Crystal record: Sr2La2NiW2O12 (R-3m)

Sr2La2NiW2O12 was derived from Sr2La2CoW2O12 (R-3m) by replacing Co by Ni.

Structure relaxed by r2SCAN in the program VASP. Relaxed separately: PBEsol (VASP) and the machine-learned potential PET-OMat-S.

Computing times, on virtual CPUs of a shared Intel Xeon server
Method | k-points | One run
r2SCAN (VASP) | 7×7×7 | not given
PBEsol (VASP) | 7×7×7 | not given
PET-OMat-S | n/a | under 1 s on 1 CPU
PBEsol+DMFT (w2dynamics) | 8×8×8 | 19 min on 8 CPUs
One run is the wall time to compute the 19-atom cell from scratch, at fixed geometry with those k-points, plus any analysis of its bands, orbitals and charges, which differs between methods. DMFT's k-points and times are for primitive cells, which can have fewer atoms, and one run covers its bands and all the iterations of its loop.

A machine-learned potential finds that this structure, once disturbed, distorts and gains at least 47 meV per atom. Spin-orbit coupling is left out of the properties listed below, though the crystal holds W. The spins were started parallel, and another order may lie lower.

data_Sr2La2NiW2O12
_symmetry_space_group_name_H-M 'R-3m'
_symmetry_Int_Tables_number 166
_cell_length_a 5.567
_cell_length_b 5.567
_cell_length_c 26.776
_cell_angle_alpha 90
_cell_angle_beta 90
_cell_angle_gamma 120
loop_
_atom_site_label
_atom_site_fract_x
_atom_site_fract_y
_atom_site_fract_z
O1 0.1757 0.3514 0.0402
O2 0.5021 0.0043 0.1213
Ni1 0 0 0
Sr1 0 0 0.1348
La1 0 0 0.2924
W1 0 0 0.4217

Ni has 6 O at 2.01 Å; W has 6 O at 1.85 to 1.99 Å.

Property | r2SCAN | PBEsol | PET-OMat-S
Band gap (eV) | 2.53 | 1.44 | n/a
Formation energy (eV/atom) | −2.937 | −2.712 | n/a
Spin moment per atom (μB) | 0.11 | 0.11 | n/a
Volume per atom (Å³) | 12.61 | 12.35 | 13.10
Harmonic-mean electron mass (m_e) | 1.989 | 2.280 | n/a

In r2SCAN the valence edge is mainly Ni d. Dynamical mean-field theory (PBEsol+DMFT in w2dynamics; U = 8.9 eV and J = 0.93 eV on Ni d; a static U of 8 eV on O p; no 4f states) describes the paramagnet at 600 K. Such results depend on U and J, and a gap is typically 0.6 eV off. The paramagnet is an insulator, whose states are 49% Ni d just below the gap and 1% just above. It has a gap of about 2.8 eV and unscreened d moments of up to 1.8 μB.

A sample of this composition has been made, with a cell that fits R-3 (Yu et al., 2023).

At 0 K, PET-OMat-S finds it unstable, with imaginary vibration at the zone centre (down to 185i cm⁻¹).